Orthorhombic MnPtAuCu from first principles

This crystal was built from CoPtAuCu (Pmm2; itself made from NiPt by substitution) by replacing Co by Mn.

How was it computed?
We optimised the atoms and lattice with plane-wave PBE, keeping the symmetry. For comparison we relaxed it with the machine-learned potential PET-OMat-S.

Computing times, on virtual CPUs of a shared Intel Xeon (Granite Rapids) server
Method | k-points | One run
PBE | 14×11×7 | 1.7 min on 4 CPUs
PET-OMat-S | n/a | under 1 s on 1 CPU
One run is the wall time to compute the 4-atom cell from scratch, at fixed geometry with those k-points, plus any analysis of its bands, orbitals and charges, which differs between methods.

The density of states is a broadened average over interpolated bands, and can be 20% or more from the value at the Fermi level itself. In a related crystal, the spin moment per atom still moved on a denser k-mesh. The formation energy's elemental references include antiferromagnetic fcc Mn. The Fermi velocity is from interpolated bands, which at times puts it 10 to 20% too low. Bulk MnPtAuCu was computed with parallel spins. At its relaxed geometry under PBE, the lower of two antiparallel starts ends about 25 meV per magnetic atom higher, and no other order was tried.

Where are the atoms?
The crystal is orthorhombic, Pmm2 (No. 25), with a = 2.921 Å, b = 3.628 Å, c = 5.660 Å. Its sites are Mn 1d (1/2, 1/2, 0.263); Cu 1d (1/2, 1/2, 0.744); Pt 1a (0, 0, 0.500); Au 1a (0, 0, 0.993).

What is known of its stability?
At 0 K, PET-OMat-S finds no imaginary vibration in a supercell of 64 atoms.

What does the calculation predict?
Property | PBE | PET-OMat-S
Formation energy (eV/atom) | −0.201 | −0.214
Spin moment per atom (μB) | 1.08 | n/a
Volume per atom (Å³) | 15.00 | 14.96
Bulk modulus (GPa) | n/a | 151
Density of states at E_F (states/eV per atom) | 0.27 | n/a
Mean Fermi velocity (10⁵ m/s) | 7.5 | n/a

It has no band gap in PBE.